Relaxed structures: Nb3Rh

In Nb3Rh, one Rh atom in 8 was replaced by Mo or Pb. All runs used one cell of 32 atoms, in which the atoms and the lattice relaxed.

Mo substituting for Rh in Nb3Rh (Pm-3n), 1 in 8, relaxed in r2SCAN:
{"group": "Im-3", "cell": {"a": 10.312}, "sites": [["Mo", "2a", 0, 0, 0], ["Nb", "24g", 0, 0.1255, 0.2494], ["Nb", "24g", 0, 0.3758, 0.2509], ["Rh", "6b", 0, 0, 0.5], ["Rh", "8c", 0.25, 0.25, 0.25]]}

Mo substituting for Rh in Nb3Rh (Pm-3n), 1 in 8, relaxed in PBEsol:
{"group": "Im-3", "cell": {"a": 10.233}, "sites": [["Mo", "2a", 0, 0, 0], ["Nb", "24g", 0, 0.1254, 0.2497], ["Nb", "24g", 0, 0.3756, 0.2509], ["Rh", "6b", 0, 0, 0.5], ["Rh", "8c", 0.25, 0.25, 0.25]]}

Mo substituting for Rh in Nb3Rh (Pm-3n), 1 in 8, relaxed in r2SCAN+rVV10:
{"group": "Im-3", "cell": {"a": 10.285}, "sites": [["Mo", "2a", 0, 0, 0], ["Nb", "24g", 0, 0.1254, 0.2496], ["Nb", "24g", 0, 0.3757, 0.2509], ["Rh", "6b", 0, 0, 0.5], ["Rh", "8c", 0.25, 0.25, 0.25]]}

Mo substituting for Rh in Nb3Rh (Pm-3n), 1 in 8, relaxed in HSE06:
{"group": "Im-3", "cell": {"a": 10.266}, "sites": [["Mo", "2a", 0, 0, 0], ["Nb", "24g", 0, 0.1257, 0.2487], ["Nb", "24g", 0, 0.376, 0.2508], ["Rh", "6b", 0, 0, 0.5], ["Rh", "8c", 0.25, 0.25, 0.25]]}

Pb substituting for Rh in Nb3Rh (Pm-3n), 1 in 8, relaxed in r2SCAN:
{"group": "Im-3", "cell": {"a": 10.347}, "sites": [["Nb", "24g", 0, 0.1283, 0.2549], ["Nb", "24g", 0, 0.376, 0.251], ["Pb", "2a", 0, 0, 0], ["Rh", "6b", 0, 0, 0.5], ["Rh", "8c", 0.25, 0.25, 0.25]]}

Pb substituting for Rh in Nb3Rh (Pm-3n), 1 in 8, relaxed in PBEsol:
{"group": "Im-3", "cell": {"a": 10.266}, "sites": [["Nb", "24g", 0, 0.1282, 0.2555], ["Nb", "24g", 0, 0.3757, 0.2508], ["Pb", "2a", 0, 0, 0], ["Rh", "6b", 0, 0, 0.5], ["Rh", "8c", 0.25, 0.25, 0.25]]}

Pb substituting for Rh in Nb3Rh (Pm-3n), 1 in 8, relaxed in r2SCAN+rVV10:
{"group": "Im-3", "cell": {"a": 10.318}, "sites": [["Nb", "24g", 0, 0.1283, 0.2547], ["Nb", "24g", 0, 0.376, 0.2509], ["Pb", "2a", 0, 0, 0], ["Rh", "6b", 0, 0, 0.5], ["Rh", "8c", 0.25, 0.25, 0.25]]}

Pb substituting for Rh in Nb3Rh (Pm-3n), 1 in 8, relaxed in HSE06:
{"group": "Im-3", "cell": {"a": 10.3}, "sites": [["Nb", "24g", 0, 0.1283, 0.2539], ["Nb", "24g", 0, 0.3763, 0.2512], ["Pb", "2a", 0, 0, 0], ["Rh", "6b", 0, 0, 0.5], ["Rh", "8c", 0.25, 0.25, 0.25]]}
